Relaxed structures: Ti2SnN

In Ti2SnN, every Ti atom was replaced by Zr or Hf. Each began in the structure of Ti2SnN, and the atoms and the lattice relaxed within its symmetry.

Ti2SnN (R-3m), relaxed in mBEEF (VASP):
{"group": "R-3m", "cell": {"a": 3.154, "c": 20.155}, "sites": [["N", "3b", 0, 0, 0.5], ["Sn", "3a", 0, 0, 0], ["Ti", "6c", 0, 0, 0.2176]]}

Zr2SnN (R-3m), relaxed in PBEsol (our DFT code):
{"group": "R-3m", "cell": {"a": 3.276, "c": 21.979}, "sites": [["N", "3b", 0, 0, 0.5], ["Sn", "3a", 0, 0, 0], ["Zr", "6c", 0, 0, 0.2225]]}

Zr2SnN (R-3m), relaxed in mBEEF (VASP):
{"group": "R-3m", "cell": {"a": 3.286, "c": 22.08}, "sites": [["N", "3b", 0, 0, 0.5], ["Sn", "3a", 0, 0, 0], ["Zr", "6c", 0, 0, 0.2226]]}

Zr2SnN (R-3m), relaxed in HSE06 (our DFT code):
{"group": "R-3m", "cell": {"a": 3.294, "c": 22.047}, "sites": [["N", "3b", 0, 0, 0.5], ["Sn", "3a", 0, 0, 0], ["Zr", "6c", 0, 0, 0.2221]]}

Hf2SnN (R-3m), relaxed in PBEsol (our DFT code):
{"group": "R-3m", "cell": {"a": 3.231, "c": 21.869}, "sites": [["Hf", "6c", 0, 0, 0.2226], ["N", "3b", 0, 0, 0.5], ["Sn", "3a", 0, 0, 0]]}

Hf2SnN (R-3m), relaxed in mBEEF (VASP):
{"group": "R-3m", "cell": {"a": 3.218, "c": 21.89}, "sites": [["Hf", "6c", 0, 0, 0.2225], ["N", "3b", 0, 0, 0.5], ["Sn", "3a", 0, 0, 0]]}

Hf2SnN (R-3m), relaxed in HISS (our DFT code):
{"group": "R-3m", "cell": {"a": 3.251, "c": 21.869}, "sites": [["Hf", "6c", 0, 0, 0.2224], ["N", "3b", 0, 0, 0.5], ["Sn", "3a", 0, 0, 0]]}

Hf2SnN (R-3m), relaxed in HSE06 (our DFT code):
{"group": "R-3m", "cell": {"a": 3.257, "c": 21.956}, "sites": [["Hf", "6c", 0, 0, 0.2223], ["N", "3b", 0, 0, 0.5], ["Sn", "3a", 0, 0, 0]]}

Hf2SnN (R-3m), held on the lattice of Ti2SnN, relaxed in r2SCAN (our DFT code):
{"group": "R-3m", "cell": {"a": 3.17, "c": 20.234}, "sites": [["Hf", "6c", 0, 0, 0.2244], ["N", "3b", 0, 0, 0.5], ["Sn", "3a", 0, 0, 0]]}

Hf2SnN (R-3m), held on the lattice of Ti2SnN, relaxed in PBEsol (our DFT code):
{"group": "R-3m", "cell": {"a": 3.142, "c": 20.126}, "sites": [["Hf", "6c", 0, 0, 0.2246], ["N", "3b", 0, 0, 0.5], ["Sn", "3a", 0, 0, 0]]}

Hf2SnN (R-3m), held on the lattice of Ti2SnN, relaxed in mBEEF (VASP):
{"group": "R-3m", "cell": {"a": 3.154, "c": 20.156}, "sites": [["Hf", "6c", 0, 0, 0.2241], ["N", "3b", 0, 0, 0.5], ["Sn", "3a", 0, 0, 0]]}

Hf2SnN (R-3m), held on the lattice of Ti2SnN, relaxed in HSE06 (our DFT code):
{"group": "R-3m", "cell": {"a": 3.162, "c": 20.128}, "sites": [["Hf", "6c", 0, 0, 0.2245], ["N", "3b", 0, 0, 0.5], ["Sn", "3a", 0, 0, 0]]}
